Relaxed structures: CoPt9Cu2

One point defect at a time was put into CoPt9Cu2: Pt vacancy (site 3 of 4); Pt vacancy (site 4 of 4). The perfect cell has 48 atoms. Its lattice was held, and the atoms relaxed.

CoPt9Cu2 (P4/mmm), spin-polarized, relaxed in r2SCAN:
{"group": "P4/mmm", "cell": {"a": 3.866, "c": 11.6}, "sites": [["Co", "1a", 0, 0, 0], ["Cu", "2g", 0, 0, 0.3342], ["Pt", "1c", 0.5, 0.5, 0], ["Pt", "2e", 0, 0.5, 0.5], ["Pt", "2h", 0.5, 0.5, 0.3329], ["Pt", "4i", 0, 0.5, 0.1662]]}

CoPt9Cu2 (P4/mmm), spin-polarized, relaxed in PBEsol:
{"group": "P4/mmm", "cell": {"a": 3.835, "c": 11.535}, "sites": [["Co", "1a", 0, 0, 0], ["Cu", "2g", 0, 0, 0.3332], ["Pt", "1c", 0.5, 0.5, 0], ["Pt", "2e", 0, 0.5, 0.5], ["Pt", "2h", 0.5, 0.5, 0.333], ["Pt", "4i", 0, 0.5, 0.1649]]}

A neutral Pt vacancy (site 3 of 4) in CoPt9Cu2 (P4/mmm), 48-atom cell, spin-polarized, relaxed in r2SCAN:
{"group": "I4mm", "cell": {"a": 7.731, "c": 23.201}, "sites": [["Co", "8c", 0.2496, 0.2496, 0.2509], ["Cu", "8c", 0.2459, 0.2459, 0.4172], ["Cu", "8c", 0.2497, 0.2497, 0.5819], ["Pt", "2a", 0, 0, 0.0838], ["Pt", "2a", 0, 0, 0.2517], ["Pt", "2a", 0, 0, 0.582], ["Pt", "2a", 0, 0, 0.7495], ["Pt", "2a", 0, 0, 0.9165], ["Pt", "4b", 0, 0.5, 0.0832], ["Pt", "4b", 0, 0.5, 0.25], ["Pt", "4b", 0, 0.5, 0.4167], ["Pt", "8d", 0, 0.2454, 0.4981], ["Pt", "8d", 0, 0.2462, 0.3349], ["Pt", "8d", 0, 0.2497, 0.1676], ["Pt", "8d", 0, 0.2502, 0.6664], ["Pt", "8d", 0, 0.2507, 0.8332], ["Pt", "8d", 0, 0.2507, 0.9997]]}

A neutral Pt vacancy (site 3 of 4) in CoPt9Cu2 (P4/mmm), 48-atom cell, spin-polarized, relaxed in PBEsol:
{"group": "I4mm", "cell": {"a": 7.67, "c": 23.07}, "sites": [["Co", "8c", 0.2495, 0.2495, 0.251], ["Cu", "8c", 0.2455, 0.2455, 0.4166], ["Cu", "8c", 0.2498, 0.2498, 0.5826], ["Pt", "2a", 0, 0, 0.0836], ["Pt", "2a", 0, 0, 0.2515], ["Pt", "2a", 0, 0, 0.5822], ["Pt", "2a", 0, 0, 0.7496], ["Pt", "2a", 0, 0, 0.9164], ["Pt", "4b", 0, 0.5, 0.0833], ["Pt", "4b", 0, 0.5, 0.2501], ["Pt", "4b", 0, 0.5, 0.4166], ["Pt", "8d", 0, 0.2458, 0.4983], ["Pt", "8d", 0, 0.2465, 0.3342], ["Pt", "8d", 0, 0.2497, 0.168], ["Pt", "8d", 0, 0.2503, 0.667], ["Pt", "8d", 0, 0.2506, 0.9996], ["Pt", "8d", 0, 0.2506, 0.8327]]}

A neutral Pt vacancy (site 4 of 4) in CoPt9Cu2 (P4/mmm), 48-atom cell, spin-polarized, relaxed in r2SCAN:
{"group": "Imm2", "cell": {"a": 7.731, "b": 7.731, "c": 23.201}, "sites": [["Co", "4c", 0.2471, 0, 0.2516], ["Co", "4c", 0.2489, 0.5, 0.2504], ["Cu", "4c", 0.2459, 0, 0.4151], ["Cu", "4c", 0.2488, 0.5, 0.4168], ["Cu", "4c", 0.2494, 0, 0.5826], ["Cu", "4c", 0.2497, 0, 0.0831], ["Pt", "2a", 0, 0, 0.0008], ["Pt", "2a", 0, 0, 0.1676], ["Pt", "2a", 0, 0, 0.4983], ["Pt", "2a", 0, 0, 0.6668], ["Pt", "2a", 0, 0, 0.8326], ["Pt", "2b", 0, 0.5, 0.1677], ["Pt", "2b", 0, 0.5, 0.3324], ["Pt", "2b", 0, 0.5, 0.5001], ["Pt", "2b", 0, 0.5, 0.6668], ["Pt", "2b", 0, 0.5, 0.8338], ["Pt", "2b", 0, 0.5, 0.9998], ["Pt", "4d", 0, 0.2402, 0.2524], ["Pt", "4d", 0, 0.2455, 0.4142], ["Pt", "4d", 0, 0.2493, 0.9163], ["Pt", "4d", 0, 0.2502, 0.5832], ["Pt", "4d", 0, 0.2508, 0.0838], ["Pt", "4d", 0, 0.2525, 0.7504], ["Pt", "8e", 0.2465, 0.2472, 0.3332], ["Pt", "8e", 0.2493, 0.2507, 0.1678], ["Pt", "8e", 0.2495, 0.2494, 0.4993]]}

A neutral Pt vacancy (site 4 of 4) in CoPt9Cu2 (P4/mmm), 48-atom cell, spin-polarized, relaxed in PBEsol:
{"group": "Imm2", "cell": {"a": 7.67, "b": 7.67, "c": 23.07}, "sites": [["Co", "4c", 0.2487, 0.5, 0.2508], ["Co", "4c", 0.2487, 0, 0.2511], ["Cu", "4c", 0.2462, 0, 0.4147], ["Cu", "4c", 0.2487, 0.5, 0.416], ["Cu", "4c", 0.2497, 0, 0.5833], ["Cu", "4c", 0.2499, 0, 0.0836], ["Pt", "2a", 0, 0, 0.0005], ["Pt", "2a", 0, 0, 0.1682], ["Pt", "2a", 0, 0, 0.4986], ["Pt", "2a", 0, 0, 0.6671], ["Pt", "2a", 0, 0, 0.8328], ["Pt", "2b", 0, 0.5, 0.1686], ["Pt", "2b", 0, 0.5, 0.3319], ["Pt", "2b", 0, 0.5, 0.4998], ["Pt", "2b", 0, 0.5, 0.6681], ["Pt", "2b", 0, 0.5, 0.8325], ["Pt", "2b", 0, 0.5, 0.9999], ["Pt", "4d", 0, 0.2405, 0.2523], ["Pt", "4d", 0, 0.2456, 0.4143], ["Pt", "4d", 0, 0.249, 0.7505], ["Pt", "4d", 0, 0.2502, 0.9162], ["Pt", "4d", 0, 0.2506, 0.5832], ["Pt", "4d", 0, 0.2509, 0.0839], ["Pt", "8e", 0.2464, 0.2454, 0.3323], ["Pt", "8e", 0.2492, 0.2502, 0.1683], ["Pt", "8e", 0.2495, 0.2494, 0.4993]]}
